Trigonal HfTiSnS6 from first principles

The starting structure is that of SnS2 (P-3m1), with 1/3 of the Sn replaced by Hf and 1/3 of the Sn replaced by Ti in one ordered arrangement.

How was it computed?
We optimised the atoms and lattice with plane-wave r2SCAN+D3(BJ) in our DFT code, keeping the symmetry. For comparison we relaxed it with the hybrid HSE06+D3(BJ) (our DFT code) and rVV10 (our DFT code).

Computing times, on virtual CPUs of a shared AMD EPYC server
Method | k-points | One run
r2SCAN+D3(BJ) (our DFT code) | 8×8×2 | 47 s on 1 CPU
rVV10 (our DFT code) | 8×8×2 | 42 s on 1 CPU
TASK (GPAW) | 8×8×2 | not given
DSH (VASP) | 4×4×1 | not given
HSE06+D3(BJ) (our DFT code) | 4×4×1 | 44 s on 1 CPU
PBEsol+DMFT (w2dynamics) | 10×10×2 | not given
One run is the wall time to compute the 9-atom cell from scratch, at fixed geometry with those k-points, plus any analysis of its bands, orbitals and charges, which differs between methods. One run of DSH (VASP) leaves out the run for its permittivity. Semilocal runs correct the energies, forces and stresses of HSE06+D3(BJ) (our DFT code) for a coarse k-mesh, and a single run's time leaves them out. DMFT's k-points and times are for primitive cells, which can have fewer atoms, and one run covers its bands and all the iterations of its loop.

The formation energy's elemental references include the S8 molecule. HSE06+D3(BJ) (our DFT code): In tests on layered crystals, this functional made a layer's own lattice about 1% too small, and put the layers about 3% too close. The HSE06+D3(BJ) k-mesh is coarse, which can put its gap about 0.05 eV off.

Where are the atoms?
The crystal is trigonal (P3m1). Its primitive cell in extended XYZ format, in Å:
9
Lattice="3.5742 0 0 -1.7871 3.0953 0 0 0 17.5167" pbc="T T T"
S 0 2.064 1.432
S 1.787 1.032 4.454
S 0 2.064 7.375
S 1.787 1.032 10.327
S 0 2.064 12.996
S 1.787 1.032 15.966
Ti 0 0 11.661
Sn 0 0 17.457
Hf 0 0 5.915

What is known of its stability?
At 0 K, r2SCAN+D3(BJ) finds no imaginary vibration at the zone centre, though rVV10 finds it unstable, with imaginary vibration at the zone centre (down to 55i cm⁻¹).

What does the calculation predict?
Property | Method and value
Band gap (eV) | r2SCAN+D3(BJ) gives 0.71, HSE06+D3(BJ) gives 1.09, rVV10 gives 0.42
Formation energy (eV/atom) | r2SCAN+D3(BJ) gives −1.337, HSE06+D3(BJ) gives −1.339, rVV10 gives −1.188
Volume per atom (Å³) | r2SCAN+D3(BJ) gives 21.53, HSE06+D3(BJ) gives 20.36, rVV10 gives 22.06
Bulk modulus (GPa) | HSE06+D3(BJ) gives 46

In r2SCAN+D3(BJ) the gap is indirect; the valence edge is mainly S p; the conduction edge is mainly Ti d. The hybrid DSH in the program VASP disagrees on the band gap, giving 1.58 eV. Dynamical mean-field theory (PBEsol+DMFT in w2dynamics; U = 3.7 eV and J = 0.57 eV on Ti d; a static U of 3 eV on S p) describes the paramagnet at 600 K. Such results depend on U and J, and a gap is typically 0.6 eV off. The paramagnet is an insulator, whose states are 3% Ti d just below the gap and 82% just above. It has a gap of about 0.7 eV and no large unscreened d moment.